Relaxed structures: Mg2HgZnTe4

In Mg2HgZnTe4, every Te atom was replaced by S or Se. Each began in the structure of Mg2HgZnTe4, and the atoms and the lattice relaxed within its symmetry.

Mg2HgZnTe4 (R3m), relaxed in r2SCAN (our DFT code):
{"group": "R3m", "cell": {"a": 4.529, "c": 44.439}, "sites": [["Hg", "3a", 0, 0, 0.6242], ["Mg", "3a", 0, 0, 0.3775], ["Mg", "3a", 0, 0, 0.873], ["Te", "3a", 0, 0, 0.0653], ["Te", "3a", 0, 0, 0.3145], ["Te", "3a", 0, 0, 0.5605], ["Te", "3a", 0, 0, 0.8098], ["Zn", "3a", 0, 0, 0.1251]]}

Mg2HgZnTe4 (R3m), relaxed in PBEsol (our DFT code):
{"group": "R3m", "cell": {"a": 4.499, "c": 44.176}, "sites": [["Hg", "3a", 0, 0, 0.6243], ["Mg", "3a", 0, 0, 0.3774], ["Mg", "3a", 0, 0, 0.8729], ["Te", "3a", 0, 0, 0.0655], ["Te", "3a", 0, 0, 0.3142], ["Te", "3a", 0, 0, 0.5609], ["Te", "3a", 0, 0, 0.8095], ["Zn", "3a", 0, 0, 0.1253]]}

Mg2HgZnTe4 (R3m), relaxed in LDA (VASP):
{"group": "R3m", "cell": {"a": 4.458, "c": 43.787}, "sites": [["Hg", "3a", 0, 0, 0.3757], ["Mg", "3a", 0, 0, 0.1271], ["Mg", "3a", 0, 0, 0.6226], ["Te", "3a", 0, 0, 0.1905], ["Te", "3a", 0, 0, 0.4392], ["Te", "3a", 0, 0, 0.6857], ["Te", "3a", 0, 0, 0.9344], ["Zn", "3a", 0, 0, 0.8747]]}

Mg2HgZnTe4 (R3m), relaxed in r2SCAN+D3(BJ) (our DFT code):
{"group": "R3m", "cell": {"a": 4.501, "c": 44.176}, "sites": [["Hg", "3a", 0, 0, 0.3758], ["Mg", "3a", 0, 0, 0.1271], ["Mg", "3a", 0, 0, 0.6225], ["Te", "3a", 0, 0, 0.1902], ["Te", "3a", 0, 0, 0.4395], ["Te", "3a", 0, 0, 0.6854], ["Te", "3a", 0, 0, 0.9347], ["Zn", "3a", 0, 0, 0.8748]]}

Mg2HgZnS4 (R3m), relaxed in PBEsol (our DFT code):
{"group": "R3m", "cell": {"a": 3.984, "c": 39.05}, "sites": [["Hg", "3a", 0, 0, 0.6235], ["Mg", "3a", 0, 0, 0.3786], ["Mg", "3a", 0, 0, 0.8723], ["S", "3a", 0, 0, 0.0657], ["S", "3a", 0, 0, 0.3161], ["S", "3a", 0, 0, 0.5591], ["S", "3a", 0, 0, 0.8095], ["Zn", "3a", 0, 0, 0.1252]]}

Mg2HgZnS4 (R3m), relaxed in r2SCAN+D3(BJ) (our DFT code):
{"group": "R3m", "cell": {"a": 3.977, "c": 39.115}, "sites": [["Hg", "3a", 0, 0, 0.3768], ["Mg", "3a", 0, 0, 0.1279], ["Mg", "3a", 0, 0, 0.6212], ["S", "3a", 0, 0, 0.1903], ["S", "3a", 0, 0, 0.4413], ["S", "3a", 0, 0, 0.6833], ["S", "3a", 0, 0, 0.9343], ["Zn", "3a", 0, 0, 0.8749]]}

Mg2HgZnSe4 (R3m), relaxed in PBEsol (our DFT code):
{"group": "R3m", "cell": {"a": 4.182, "c": 40.954}, "sites": [["Hg", "3a", 0, 0, 0.6238], ["Mg", "3a", 0, 0, 0.3783], ["Mg", "3a", 0, 0, 0.8726], ["Se", "3a", 0, 0, 0.0655], ["Se", "3a", 0, 0, 0.3155], ["Se", "3a", 0, 0, 0.5595], ["Se", "3a", 0, 0, 0.8095], ["Zn", "3a", 0, 0, 0.1252]]}

Mg2HgZnSe4 (R3m), relaxed in LDA (VASP):
{"group": "R3m", "cell": {"a": 4.143, "c": 40.586}, "sites": [["Hg", "3a", 0, 0, 0.3764], ["Mg", "3a", 0, 0, 0.1275], ["Mg", "3a", 0, 0, 0.6215], ["Se", "3a", 0, 0, 0.1905], ["Se", "3a", 0, 0, 0.4407], ["Se", "3a", 0, 0, 0.6843], ["Se", "3a", 0, 0, 0.9344], ["Zn", "3a", 0, 0, 0.8747]]}

Mg2HgZnSe4 (R3m), relaxed in r2SCAN+D3(BJ) (our DFT code):
{"group": "R3m", "cell": {"a": 4.173, "c": 40.957}, "sites": [["Hg", "3a", 0, 0, 0.6235], ["Mg", "3a", 0, 0, 0.3785], ["Mg", "3a", 0, 0, 0.8725], ["Se", "3a", 0, 0, 0.0655], ["Se", "3a", 0, 0, 0.316], ["Se", "3a", 0, 0, 0.5591], ["Se", "3a", 0, 0, 0.8098], ["Zn", "3a", 0, 0, 0.1251]]}
